Relaxed structures: NiFe

The outermost plane of Fe on both faces of a (001) film of NiFe was replaced by Mn, Cu or Ru. The film has 8 atoms in its cell. They relaxed, at the in-plane lattice that an earlier step gave it.

A (001) film of NiFe, about 9 Å thick ({10-10} on the underlying hexagonal axes), spin-polarized, relaxed in PBEsol:
8
Lattice="4.0544 0 0 0 2.4684 0 0 0 20.1089" pbc="T T F"
Fe 3.041 1.234 6.596
Ni 1.014 0 7.133
Ni 3.041 0 8.66
Fe 1.014 1.234 9.279
Fe 3.041 1.234 10.83
Ni 1.014 0 11.449
Ni 3.041 0 12.976
Fe 1.014 1.234 13.513

A (001) film of NiFe, about 9 Å thick ({10-10} on the underlying hexagonal axes), with Mn for the outermost Fe, spin-polarized, relaxed in PBEsol:
8
Lattice="4.0544 0 0 0 2.4684 0 0 0 19.915" pbc="T T F"
Mn 3.041 1.234 6.465
Ni 1.014 0 7.027
Ni 3.041 0 8.598
Fe 1.014 1.234 9.157
Fe 3.041 1.234 10.758
Ni 1.014 0 11.317
Ni 3.041 0 12.888
Mn 1.014 1.234 13.45

A (001) film of NiFe, about 9 Å thick ({10-10} on the underlying hexagonal axes), with Cu for the outermost Fe, spin-polarized, relaxed in PBEsol:
8
Lattice="4.0544 0 0 0 2.4684 0 0 0 19.915" pbc="T T F"
Cu 3.041 1.234 6.464
Ni 1.014 0 7.083
Ni 3.041 0 8.568
Fe 1.014 1.234 9.221
Fe 3.041 1.234 10.694
Ni 1.014 0 11.347
Ni 3.041 0 12.832
Cu 1.014 1.234 13.451

A (001) film of NiFe, about 9 Å thick ({10-10} on the underlying hexagonal axes), with Ru for the outermost Fe, spin-polarized, relaxed in PBEsol:
8
Lattice="4.0544 0 0 0 2.4684 0 0 0 19.915" pbc="T T F"
Ru 3.041 1.234 6.316
Ni 1.014 0 7.04
Ni 3.041 0 8.511
Fe 1.014 1.234 9.222
Fe 3.041 1.234 10.693
Ni 1.014 0 11.404
Ni 3.041 0 12.875
Ru 1.014 1.234 13.599
